Relaxed structures from a DFT study of Er on Ga's site in ZnInGaO4 (R3m); ordered model, neutral

They can include metastable forms, forms that only their symmetry keeps from distorting, and reference structures, such as a clean host or a free molecule. Many lattices were held, and may come from another functional.

A supercell with the defect (1 Er, 8 Ga, 9 In, 36 O and 9 Zn atoms), relaxed in r2SCAN:
63
Lattice="-4.9757 -8.6182 0 -9.9514 0 0 3.3171 -3.8303 -8.603" pbc="T T T"
Zn 3.31 -3.833 -8.598
O -3.314 -7.658 -8.301
O -4.989 -10.542 -8.058
O -1.644 -10.534 -8.054
O -6.65 -7.667 -8.058
O 0.016 -7.662 -8.052
O -4.97 -4.773 -8.054
O -1.653 -4.772 -8.052
O -8.29 -10.531 -8.041
O 1.649 -4.793 -8.033
Ga -11.589 -10.578 -6.064
Ga -4.998 -10.575 -6.072
Ga -8.291 -10.533 -6.077
O -3.317 -9.756 -6.105
O -9.956 -9.575 -6.09
O -6.63 -9.575 -6.104
Ga -9.907 -7.658 -6.072
Ga -6.68 -7.661 -6.072
Er -3.318 -7.663 -6.123
O -8.293 -6.697 -6.071
O -5.129 -6.615 -6.106
O -1.509 -6.617 -6.103
Ga -8.295 -4.79 -6.067
Ga -1.633 -4.752 -6.072
Ga -5.002 -4.75 -6.064
O -6.645 -3.838 -6.097
O -3.318 -3.837 -6.09
O 0.006 -3.836 -6.071
O -9.96 -7.667 -4.11
O -6.629 -7.677 -4.115
O -8.286 -4.785 -4.119
O -4.975 -4.784 -4.107
O -1.668 -4.793 -4.11
O -6.63 -1.918 -4.106
O -3.31 -1.912 -4.136
O -0.011 -1.903 -4.115
O -3.315 -7.66 -3.965
In -9.946 -9.574 -3.056
In -8.294 -6.71 -3.066
In -9.957 -3.829 -3.065
In -3.312 -3.828 -3.056
In -13.27 -9.583 -2.994
In -6.635 -9.577 -3.043
In -11.599 -6.697 -2.976
In -4.982 -6.701 -2.994
In -6.63 -3.828 -3.013
O -11.583 -8.632 -1.959
O -8.29 -8.619 -1.99
O -4.998 -8.632 -1.954
O -6.646 -5.764 -2.004
O -9.934 -5.736 -1.983
O -3.315 -5.715 -1.959
O -8.314 -2.874 -2.003
O -4.948 -2.857 -2.01
O -1.657 -2.871 -1.991
Zn -4.928 -2.844 -0.056
Zn -11.603 -8.616 0
Zn -8.289 -8.619 -0.029
Zn -6.635 -5.794 -0.045
Zn -13.264 -5.739 0
Zn -9.95 -5.743 -0.012
Zn -1.659 -2.867 -0.029
Zn -8.336 -2.848 -0.044

A supercell with the defect (1 Er, 24 Ga, 25 In, 100 O and 25 Zn atoms), relaxed in r2SCAN:
175
Lattice="-8.2929 -4.7879 8.603 0 9.5758 8.603 -8.2929 4.7879 -8.603" pbc="T T T"
Ga -9.947 3.833 -6.076
Ga -6.639 3.833 -6.076
O -8.293 4.788 -6.108
Ga -8.293 6.698 -6.076
O -9.944 3.834 -4.126
O -6.642 3.834 -4.126
O -8.293 6.694 -4.126
In -9.954 1.914 -3.065
In -6.633 1.914 -3.065
In -11.612 4.786 -3.065
In -4.974 4.786 -3.065
In -9.952 7.663 -3.065
In -6.635 7.663 -3.065
In -13.268 1.916 -3.041
In -3.319 1.916 -3.041
In -8.293 4.788 -3.017
In -8.293 10.532 -3.041
O -8.293 2.846 -2.015
O -11.607 2.874 -1.993
O -4.979 2.874 -1.993
O -9.975 5.759 -2.015
O -6.612 5.759 -2.015
O -8.293 8.614 -1.993
Zn -8.293 2.816 -0.053
Zn -10.001 5.774 -0.053
Zn -6.586 5.774 -0.053
Zn -11.613 2.871 -0.023
Zn -4.973 2.871 -0.023
Zn -8.293 8.621 -0.023
O -8.293 4.788 0.303
O -9.971 1.901 0.545
O -6.616 1.901 0.545
O -11.632 4.779 0.545
O -4.954 4.779 0.545
O -9.955 7.684 0.545
O -6.632 7.684 0.545
O -13.272 1.913 0.554
O -3.315 1.913 0.554
O -8.293 10.536 0.554
Ga -11.623 -0.969 2.527
Ga -8.293 -0.964 2.534
Ga -4.963 -0.968 2.527
O -13.272 -0.001 2.512
O -9.966 -0.036 2.522
O -6.62 -0.036 2.522
O -3.314 -0.001 2.512
Ga -13.268 1.915 2.522
Ga -9.978 1.855 2.532
Ga -6.608 1.855 2.532
Ga -3.318 1.915 2.522
O -8.293 2.685 2.495
O -14.93 2.871 2.512
O -11.605 2.875 2.51
O -4.981 2.875 2.51
O -1.657 2.871 2.512
Ga -14.943 4.782 2.527
Ga -11.675 4.795 2.532
Er -8.293 4.788 2.484
Ga -4.911 4.795 2.532
Ga -1.643 4.782 2.527
O -13.307 5.751 2.522
O -10.114 5.839 2.495
O -6.473 5.839 2.495
O -3.279 5.751 2.522
Ga -13.274 7.663 2.534
Ga -9.99 7.713 2.532
Ga -6.596 7.713 2.532
Ga -3.312 7.663 2.534
O -11.634 8.649 2.522
O -8.293 8.612 2.51
O -4.952 8.649 2.522
Ga -8.293 10.533 2.522
Ga -11.613 10.55 2.527
Ga -4.973 10.55 2.527
O -9.951 11.494 2.512
O -6.635 11.494 2.512
O -11.614 -0.964 4.482
O -8.293 -0.958 4.485
O -4.972 -0.964 4.482
O -13.262 1.919 4.469
O -9.955 1.915 4.496
O -6.632 1.915 4.496
O -3.325 1.919 4.469
O -14.935 4.788 4.482
O -11.612 4.785 4.496
O -4.975 4.785 4.496
O -1.652 4.788 4.482
O -13.269 7.66 4.485
O -9.95 7.663 4.496
O -6.636 7.663 4.496
O -3.318 7.66 4.485
O -11.614 10.539 4.482
O -8.293 10.525 4.469
O -4.972 10.539 4.482
O -8.293 4.788 4.647
In -8.293 -2.873 5.561
In -9.955 -0.003 5.556
In -6.631 -0.002 5.556
In -11.614 2.871 5.559
In -8.293 2.859 5.626
In -4.973 2.871 5.559
In -13.273 5.743 5.556
In -3.314 5.743 5.556
In -9.964 5.752 5.626
In -6.623 5.752 5.626
In -14.928 8.618 5.561
In -11.61 8.622 5.556
In -8.293 8.622 5.559
In -4.976 8.622 5.556
In -1.659 8.618 5.561
O -9.952 -1.916 6.619
O -6.635 -1.916 6.619
O -8.293 0.941 6.632
O -11.613 0.951 6.615
O -4.973 0.952 6.615
O -13.276 3.83 6.616
O -3.311 3.83 6.615
O -14.928 6.703 6.619
O -11.625 6.711 6.632
O -4.962 6.711 6.632
O -1.658 6.703 6.619
O -13.27 9.576 6.619
O -9.955 9.581 6.615
O -6.631 9.581 6.615
O -3.316 9.576 6.619
O -9.979 3.814 6.658
O -6.607 3.814 6.658
O -8.293 6.735 6.658
Zn -9.95 -1.917 8.591
Zn -6.636 -1.917 8.591
Zn -11.598 0.957 8.582
Zn -8.293 0.954 8.603
Zn -4.988 0.957 8.582
Zn -13.263 3.84 8.583
Zn -9.959 3.826 8.621
Zn -6.627 3.826 8.621
Zn -3.323 3.841 8.582
Zn -14.928 6.705 8.591
Zn -11.613 6.705 8.603
Zn -8.293 6.711 8.621
Zn -4.973 6.705 8.603
Zn -1.658 6.705 8.591
Zn -13.271 9.575 8.591
Zn -9.958 9.566 8.583
Zn -6.629 9.566 8.582
Zn -3.315 9.575 8.591
O -8.293 -2.872 9.156
O -9.948 -0.006 9.158
O -6.638 -0.006 9.158
O -11.621 2.866 9.17
O -8.293 2.869 9.167
O -4.965 2.866 9.17
O -9.955 5.747 9.167
O -6.631 5.747 9.167
O -13.272 5.751 9.158
O -3.315 5.751 9.158
O -14.927 8.617 9.156
O -11.617 8.617 9.158
O -8.293 8.631 9.17
O -4.969 8.617 9.158
O -1.66 8.618 9.156
O -8.293 0.96 11.114
Ga -8.293 2.873 11.138
O -9.949 3.832 11.115
O -6.637 3.832 11.115
Ga -9.952 5.745 11.138
Ga -6.634 5.745 11.138
O -11.608 6.702 11.114
O -8.293 6.7 11.115
O -4.978 6.702 11.114
O -8.293 2.873 13.088
O -9.951 5.745 13.088
O -6.635 5.745 13.088
O -8.293 4.788 15.224
Zn -8.293 4.788 17.198

A supercell with the defect (1 Er, 8 Ga, 9 In, 36 O and 9 Zn atoms), relaxed in HSE06:
63
Lattice="-4.9688 -8.6062 0 -9.9376 0 0 3.3125 -3.825 -8.6122" pbc="T T T"
O -3.31 -7.648 -8.29
O -4.983 -10.527 -8.06
O -1.644 -10.52 -8.056
O -6.641 -7.656 -8.061
O 0.013 -7.651 -8.054
O -4.965 -4.768 -8.056
O -1.652 -4.767 -8.054
O -8.28 -10.517 -8.04
O 1.646 -4.786 -8.034
Ga -11.577 -10.563 -6.068
Ga -4.991 -10.562 -6.075
Ga -8.281 -10.519 -6.079
O -3.314 -9.743 -6.104
O -9.945 -9.561 -6.09
O -6.621 -9.561 -6.102
Er -3.314 -7.652 -6.12
Ga -9.895 -7.646 -6.075
Ga -6.672 -7.648 -6.075
O -8.283 -6.689 -6.073
O -5.124 -6.606 -6.105
O -1.507 -6.608 -6.101
Ga -8.285 -4.784 -6.071
Ga -4.998 -4.745 -6.069
Ga -1.631 -4.747 -6.075
O -6.635 -3.832 -6.093
O -3.314 -3.833 -6.09
O 0.004 -3.83 -6.073
O -9.945 -7.657 -4.111
O -6.622 -7.666 -4.116
O -8.279 -4.78 -4.123
O -4.968 -4.779 -4.109
O -1.666 -4.785 -4.111
O -6.622 -1.914 -4.109
O -3.308 -1.91 -4.139
O -0.012 -1.903 -4.116
O -3.312 -7.651 -3.967
In -9.934 -9.561 -3.064
In -6.627 -9.564 -3.053
In -8.284 -6.701 -3.072
In -9.945 -3.824 -3.072
In -3.309 -3.823 -3.064
In -13.252 -9.571 -3.002
In -11.584 -6.688 -2.986
In -4.977 -6.692 -3.002
In -6.622 -3.824 -3.031
O -11.569 -8.62 -1.972
O -8.279 -8.608 -2.004
O -4.992 -8.62 -1.969
O -6.637 -5.753 -2.018
O -9.923 -5.729 -1.996
O -3.311 -5.709 -1.972
O -8.301 -2.872 -2.018
O -4.945 -2.855 -2.025
O -1.656 -2.866 -2.003
Zn -6.628 -5.783 -0.052
Zn -8.323 -2.846 -0.052
Zn -4.924 -2.841 -0.064
Zn -11.588 -8.605 -0.005
Zn -8.28 -8.607 -0.034
Zn -9.937 -5.736 -0.017
Zn -3.309 -5.731 -0.005
Zn -1.657 -2.865 -0.034
Zn -0.008 -0.003 -0.003

A supercell with the defect (1 Er, 8 Ga, 9 In, 36 O and 9 Zn atoms), relaxed in PBEsol:
63
Lattice="-4.9748 -8.6167 0 -9.9497 0 0 3.3166 -3.8296 -8.5971" pbc="T T T"
Zn 3.308 -3.833 -8.595
O -3.313 -7.656 -8.3
O -4.988 -10.54 -8.055
O -1.646 -10.532 -8.05
O -6.648 -7.665 -8.055
O -4.971 -4.774 -8.05
O -8.291 -10.53 -8.038
O 0.014 -7.661 -8.048
O -1.654 -4.772 -8.048
O 1.647 -4.792 -8.03
Ga -11.589 -10.577 -6.059
Ga -4.997 -10.574 -6.067
Ga -8.29 -10.532 -6.073
O -3.318 -9.753 -6.098
O -9.956 -9.574 -6.087
O -6.63 -9.574 -6.103
Ga -9.907 -7.656 -6.067
Ga -6.68 -7.659 -6.067
Er -3.319 -7.663 -6.126
O -8.293 -6.696 -6.068
O -5.127 -6.616 -6.099
O -1.513 -6.618 -6.098
Ga -8.294 -4.789 -6.062
Ga -1.634 -4.752 -6.067
Ga -5.003 -4.75 -6.06
O -6.645 -3.838 -6.094
O -3.319 -3.837 -6.087
O 0.005 -3.836 -6.068
O -9.96 -7.666 -4.105
O -6.63 -7.676 -4.11
O -8.287 -4.785 -4.114
O -4.977 -4.784 -4.102
O -1.669 -4.793 -4.105
O -6.631 -1.919 -4.102
O -3.311 -1.912 -4.132
O -0.013 -1.904 -4.11
O -3.316 -7.659 -3.967
In -9.946 -9.573 -3.053
In -8.294 -6.709 -3.062
In -9.957 -3.829 -3.062
In -3.314 -3.828 -3.054
In -13.269 -9.581 -2.993
In -6.636 -9.576 -3.04
In -11.6 -6.698 -2.975
In -4.982 -6.701 -2.994
In -6.63 -3.829 -3.009
O -11.583 -8.631 -1.958
O -8.29 -8.618 -1.988
O -4.998 -8.631 -1.954
O -6.646 -5.764 -2.002
O -9.935 -5.736 -1.98
O -3.317 -5.716 -1.958
O -8.314 -2.874 -2.002
O -4.949 -2.857 -2.008
O -1.658 -2.871 -1.988
Zn -4.928 -2.844 -0.054
Zn -11.602 -8.615 0
Zn -8.289 -8.617 -0.029
Zn -6.635 -5.791 -0.044
Zn -9.949 -5.743 -0.012
Zn -3.314 -5.738 -0.001
Zn -1.659 -2.867 -0.029
Zn -8.333 -2.848 -0.044
